Monoclinic Rb2AlGaS4 from first principles

This crystal was modelled from RbAlS2 (Ama2) by making a 2 + 2 superlattice of Al and Ga (100) planes (on the ordered crystal's own axes).

VASP relaxed the cell in HSE06, with PBE PAW potentials (Al, S, Ga_d, Rb_sv), a 450 eV cutoff, Gaussian smearing of 0.02 eV, 25% exact exchange screened at 0.2 1/Å, and energies, forces and stresses corrected to twice the k-points along each axis by r2SCAN's change. A copy was also relaxed with r2SCAN (VASP) and the machine-learned potential PET-OMat-S.

Computing times, on virtual CPUs of a shared Intel Xeon server
Method | k-points | One run
HSE06 (VASP) | 2×2×1 | not given
r2SCAN (VASP) | 5×5×2 | not given
SCAN (GPAW) | 5×5×2 | 20 min on 8 CPUs
TASK (GPAW) | 5×5×2 | 24 min on 8 CPUs
HSEsol (VASP) | 3×3×1 | not given
PET-OMat-S | n/a | under 1 s on 1 CPU
One run is the wall time to compute the 16-atom cell from scratch, at fixed geometry with those k-points, plus any analysis of its bands, orbitals and charges, which differs between methods. Semilocal runs correct the energies, forces and stresses of HSE06 (VASP) for a coarse k-mesh, and a single run's time leaves them out.

The formation energy's elemental references include the S8 molecule. The HSE06 k-mesh is coarse, which can put its gap about 0.1 eV off.

The crystal is monoclinic (Pm). Its primitive cell in POSCAR format:
Rb2AlGaS4
1.0
3.5637 -6.2003 0
-7.1729 0.0049 0
0 0 -11.7663
Ga Al S Rb
2 2 8 4
Direct
0.3963 0.9956 0.0018
0.3963 0.9956 0.7482
0.3935 0.0041 0.4984
0.3935 0.0041 0.2516
0.6588 0.2023 0.875
0.6538 0.2137 0.375
0.4462 0.7903 0.6181
0.4462 0.7903 0.1319
0.1228 0.8031 0.875
0.1207 0.8181 0.375
0.3124 0.1904 0.6245
0.3124 0.1904 0.1255
0.1844 0.3529 0.875
0.1812 0.3664 0.375
0.8231 0.6413 0.6232
0.8231 0.6413 0.1268

Band gap (eV): HSE06 gives 4.08, r2SCAN gives 3.55
Formation energy (eV/atom): HSE06 gives −1.268, r2SCAN gives −1.348, PET-OMat-S gives −1.163
Volume per atom (Å³): HSE06 gives 32.69, r2SCAN gives 31.85, PET-OMat-S gives 33.29
Harmonic-mean electron mass (m_e): r2SCAN gives 0.425

In HSE06 the gap is indirect; the conduction edge is mainly S s and Ga s.

At 0 K, PET-OMat-S finds almost no stiffness against one strain.